Orthorhombic PbRuO3Se from first principles

This crystal was derived from PbRuO3S (Amm2; itself made from RuO2 by substitution) by replacing S by Se.

Method
PBEsol: plane-wave DFT (VASP), gave the structure
SevenNet-l3i5: machine-learned potential, relaxed for itself

Computing times, on virtual CPUs of a shared server
Method | k-points | One run
PBEsol (VASP) | 11×8×8 | 3.9 min on 4 CPUs
SevenNet-l3i5 | n/a | under 1 s on 1 CPU
One run is the wall time to compute the 6-atom cell from scratch, at fixed geometry with those k-points, plus any analysis of its bands, orbitals and charges, which differs between methods.

A machine-learned potential finds that this structure, once disturbed, distorts and gains at least 65 meV per atom. The density of states is a broadened average over interpolated bands, and can be 20% or more from the value at the Fermi level itself. PBEsol often misses the gap of magnetic compounds like this one. Bulk PbRuO3Se was computed with parallel spins. At its relaxed geometry under PBEsol, one antiparallel start ends about 20 meV per magnetic atom higher, and no other order was tried.

Structure
data_PbRuO3Se
_symmetry_space_group_name_H-M 'Amm2'
_symmetry_Int_Tables_number 38
_cell_length_a 3.371
_cell_length_b 6.488
_cell_length_c 8.557
_cell_angle_alpha 90
_cell_angle_beta 90
_cell_angle_gamma 90
loop_
_atom_site_label
_atom_site_fract_x
_atom_site_fract_y
_atom_site_fract_z
O1 0.5 0 0.8517
O2 0 0.2115 0.4598
Se1 0.5 0 0.1873
Ru1 0 0 0.9765
Pb1 0.5 0 0.565

Properties
Formation energy (eV/atom): PBEsol gives −0.665, SevenNet-l3i5 gives −0.625
Spin moment per atom (μB): PBEsol gives 0.18
Volume per atom (Å³): PBEsol gives 15.60, SevenNet-l3i5 gives 16.50
Density of states at E_F (states/eV per atom): PBEsol gives 0.65

It has no band gap in PBEsol, and the states at the Fermi level are mainly Ru d and O p.

Stability
At 0 K, SevenNet-l3i5 finds it unstable, with imaginary vibration at the zone centre (down to 60i cm⁻¹).